Crystal record: C4H12Br2CuN20 (P4nc)

C4H12Br2CuN20 was derived from C4H12Cl2CuN20 (P4nc) by replacing Cl by Br.

The geometry is from r2SCAN+D3(BJ) (our DFT code, 500 eV cutoff) under symmetry constraints. Values from the hybrid HSE06+D3(BJ) (our DFT code) and rVV10 (our DFT code) follow a separate relaxation.

Computing times, on virtual CPUs of a shared AMD EPYC server
Method | k-points | One run
r2SCAN+D3(BJ) (our DFT code) | 2×2×2 | 1.7 min on 4 CPUs
rVV10 (our DFT code) | 2×2×2 | 2.2 min on 2 CPUs
r2SCAN-L (VASP) | 2×2×2 | not given
r2SCAN+D3(BJ)-ATM (our DFT code) | 2×2×2 | 2.1 min on 8 CPUs
HISS (our DFT code) | 1×1×1 | 1.8 min on 2 CPUs
HSE06+D3(BJ) (our DFT code) | 2×2×2 | 2.6 min on 8 CPUs
PBEsol+DMFT (w2dynamics) | 4×4×4 | not given
One run is the wall time to compute the 78-atom cell from scratch, at fixed geometry with those k-points, plus any analysis of its bands, orbitals and charges, which differs between methods. Semilocal runs correct the energies, forces and stresses of HSE06+D3(BJ) (our DFT code) for a coarse k-mesh, and a single run's time leaves them out. DMFT's k-points and times are for primitive cells, which can have fewer atoms, and one run covers its bands and all the iterations of its loop.

The formation energy's elemental references include the Br2 molecule and diamond-cubic C. HSE06+D3(BJ) (our DFT code): In tests on layered crystals, this functional made a layer's own lattice about 1% too small, and put the layers about 3% too close. The HSE06+D3(BJ) k-mesh is coarse, which can put its gap about 0.05 eV off. Bulk C4H12Br2CuN20 was computed with parallel spins. At its relaxed geometry under rVV10, one antiparallel start ends within 15 meV per magnetic atom, so the true order is left open.

The crystal is tetragonal, P4nc (No. 104), with a = 9.498 Å, c = 9.180 Å. Its sites are H 8c (0.318, 0.430, 0.321), 8c (0.247, 0.087, 0.135), 8c (0.366, 0.225, 0.133); C 8c (0.212, 0.236, 0.287); N 8c (0.237, 0.363, 0.345), 8c (0.140, 0.393, 0.448), 8c (0.057, 0.287, 0.454), 8c (0.098, 0.187, 0.357), 8c (0.290, 0.171, 0.187); Br 2a (0, 0, 0.663), 2a (0, 0, 0.051); Cu 2a (0, 0, 0.348).

Property | r2SCAN+D3(BJ) | HSE06+D3(BJ) | rVV10
Band gap (eV) | 1.21 | 3.28 | 0.54
Formation energy (eV/atom) | −0.036 | −0.039 | −0.006
Spin moment per atom (μB) | 0.03 | 0.03 | 0.03
Volume per atom (Å³) | 10.62 | 10.73 | 10.78

In r2SCAN+D3(BJ) the valence edge is mainly Br p and Cu d; the conduction edge is mainly Cu d and N p. In VASP, rVV10 converged to another spin state. The hybrid HISS in our DFT code disagrees on the band gap, giving 4.23 eV. Dynamical mean-field theory (PBEsol+DMFT in w2dynamics; U = 9.4 eV and J = 0.98 eV on Cu d; a static U of 3 eV on Br p and 6 eV on N p) describes the paramagnet at 600 K. Such results depend on U and J, and a gap is typically 0.6 eV off. The paramagnet is an insulator, whose states are 28% Cu d just below the gap and 73% just above. It has a gap of about 2.3 eV and unscreened d moments of up to 0.7 μB.

At 0 K, rVV10 finds a vibration that is very soft or unstable.